Relaxed structures: WGeSi

Films of WGeSi with (110) faces were cut to different thicknesses. Each has the bulk's composition, and bare surfaces. The in-plane lattice was held at the bulk's, and all atoms relaxed.

The (110) surface of WGeSi (I4mm), 4.6 Å film, relaxed in PBE (GPAW):
6
Lattice="4.6478 0 0 -2.3239 4.0428 0 0 0 15.3244" pbc="T T F"
Ge 2.324 2.638 6.146
Si 0 1.418 6.456
W 0 4.03 6.828
W 2.324 4.03 8.497
Si 2.324 1.418 8.868
Ge 0 2.638 9.178
